Relaxed structures: In4AlP5

In In4AlP5, every P atom was replaced by N, As or Sb. Each began in the structure of In4AlP5, and the atoms and the lattice relaxed within its symmetry.

In4AlN5 (I-4m2), relaxed in PBEsol:
{"group": "I-4m2", "cell": {"a": 3.433, "c": 24.346}, "sites": [["Al", "2a", 0, 0, 0], ["In", "4e", 0, 0, 0.1971], ["In", "4e", 0, 0, 0.4088], ["N", "2d", 0, 0.5, 0.75], ["N", "4f", 0, 0.5, 0.1442], ["N", "4f", 0, 0.5, 0.5377]]}

In4AlAs5 (I-4m2), relaxed in r2SCAN:
{"group": "I-4m2", "cell": {"a": 4.256, "c": 30.09}, "sites": [["Al", "2a", 0, 0, 0], ["As", "2d", 0, 0.5, 0.75], ["As", "4f", 0, 0.5, 0.147], ["As", "4f", 0, 0.5, 0.5436], ["In", "4e", 0, 0, 0.1985], ["In", "4e", 0, 0, 0.4044]]}

In4AlSb5 (I-4m2), relaxed in PBEsol:
{"group": "I-4m2", "cell": {"a": 4.563, "c": 32.141}, "sites": [["Al", "2a", 0, 0, 0], ["In", "4e", 0, 0, 0.1988], ["In", "4e", 0, 0, 0.4035], ["Sb", "2d", 0, 0.5, 0.75], ["Sb", "4f", 0, 0.5, 0.1477], ["Sb", "4f", 0, 0.5, 0.545]]}

In4AlAs5 (I-4m2), held on the lattice of In4AlP5, relaxed in r2SCAN:
{"group": "I-4m2", "cell": {"a": 4.113, "c": 29.099}, "sites": [["Al", "2a", 0, 0, 0], ["As", "2d", 0, 0.5, 0.75], ["As", "4f", 0, 0.5, 0.1468], ["As", "4f", 0, 0.5, 0.5431], ["In", "4e", 0, 0, 0.1984], ["In", "4e", 0, 0, 0.4047]]}

In4AlAs5 (I-4m2), held on the lattice of In4AlP5, relaxed in PBEsol:
{"group": "I-4m2", "cell": {"a": 4.099, "c": 28.929}, "sites": [["Al", "2a", 0, 0, 0], ["As", "2d", 0, 0.5, 0.75], ["As", "4f", 0, 0.5, 0.1468], ["As", "4f", 0, 0.5, 0.5432], ["In", "4e", 0, 0, 0.1984], ["In", "4e", 0, 0, 0.4047]]}
